Relaxed structures: Zr2Ga

In Zr2Ga, a fraction x of the Zr atoms was replaced by Hf. Every composition used one cell of 6 atoms with 4 of these sites, and the atoms and the lattice relaxed.

HfZr3Ga2 (Fmm2), relaxed in PBEsol (Quantum ESPRESSO):
{"group": "Fmm2", "cell": {"a": 5.362, "b": 9.294, "c": 9.413}, "sites": [["Ga", "8b", 0.25, 0.25, 0.25], ["Hf", "4a", 0, 0, 0.8453], ["Zr", "4a", 0, 0, 0.155], ["Zr", "8c", 0, 0.1525, 0.4999]]}

HfZrGa (Ima2), relaxed in r2SCAN (VASP):
{"group": "Ima2", "cell": {"a": 5.337, "b": 6.69, "c": 6.695}, "sites": [["Ga", "4a", 0, 0, 0.2501], ["Hf", "4b", 0.25, 0.6534, 0.0958], ["Zr", "4b", 0.25, 0.1544, 0.9041]]}

HfZrGa (Ima2), relaxed in PBEsol (Quantum ESPRESSO):
{"group": "Ima2", "cell": {"a": 5.314, "b": 6.618, "c": 6.624}, "sites": [["Ga", "4a", 0, 0, 0.2498], ["Hf", "4b", 0.25, 0.6533, 0.0961], ["Zr", "4b", 0.25, 0.1544, 0.9041]]}

Hf3ZrGa2 (Fmm2), relaxed in PBEsol (Quantum ESPRESSO):
{"group": "Fmm2", "cell": {"a": 5.275, "b": 9.397, "c": 9.327}, "sites": [["Ga", "8b", 0.25, 0.25, 0.2498], ["Hf", "4a", 0, 0, 0.8474], ["Hf", "8c", 0, 0.1546, 0.4997], ["Zr", "4a", 0, 0, 0.1536]]}
